Relaxed structures: InSnBr3

Films of InSnBr3 with (10-10) faces were cut to different thicknesses. Each has the bulk's composition, and bare surfaces. Indices refer to the conventional cell of the ordered crystal (R-3). The in-plane lattice was held at the bulk's, and all atoms relaxed.

The (10-10) surface of InSnBr3 (R-3), 4.5 Å film, relaxed in PBEsol (GPAW):
20
Lattice="21.4594 0 0 0 7.7044 0 0 0 15.9342" pbc="T T F"
Br 20.436 1.206 6.459
Br 3.693 3.228 6.706
Sn 6.618 3.99 6.804
Br 14.637 1.471 7.041
Br 9.462 4.573 7.006
In 17.581 2.692 7.125
Sn 0.82 3.935 7.15
Br 15.296 5.315 7.765
In 9.025 7.36 7.81
Br 19.699 5.156 7.875
In 12.435 4.197 8.124
Br 1.76 6.401 8.059
Br 6.163 6.242 8.17
In 3.878 1.16 8.81
Sn 20.64 7.622 8.784
Br 6.822 2.381 8.893
Br 11.997 6.984 8.929
Sn 14.841 7.567 9.13
Br 17.766 0.625 9.228
Br 1.023 2.646 9.475

The (10-10) surface of InSnBr3 (R-3), 8.9 Å film, relaxed in PBEsol (GPAW):
40
Lattice="21.4594 0 0 0 7.7044 0 0 0 20.3959" pbc="T T F"
Br 19.012 0.671 6.303
Sn 20.783 2.83 6.354
In 16.072 2.779 6.709
Br 0.596 5.758 6.663
Br 8.503 6.899 6.942
In 11.274 5.279 7.122
Br 12.144 0.557 7.452
Br 18.794 4.227 7.516
Sn 6.68 4.942 7.69
Br 14.465 4.987 7.762
Sn 20.318 6.809 8.401
Br 0.352 1.697 8.598
Br 8.705 3.498 8.624
Br 4.538 2.839 8.691
In 3.323 0.124 9.07
In 9.668 0.578 9.419
Br 16.178 1.891 9.489
Sn 13.662 7.425 9.654
Br 11.469 5.726 10.094
Br 6.303 6.123 10.1
Br 0.85 5.434 10.296
Br 17.144 5.831 10.302
Sn 14.951 4.131 10.741
Br 12.435 1.961 10.907
In 18.945 3.274 10.977
In 3.83 3.728 11.326
Br 2.615 1.013 11.705
Br 19.907 0.355 11.772
Br 6.802 2.156 11.798
Sn 8.295 4.747 11.995
Br 14.148 6.57 12.634
Sn 0.474 6.614 12.706
Br 16.468 3.295 12.944
Br 9.818 7.329 12.88
In 17.338 6.278 13.274
Br 20.11 4.657 13.454
In 12.54 1.073 13.687
Br 6.558 5.799 13.733
Sn 7.829 1.022 14.042
Br 9.6 3.181 14.093
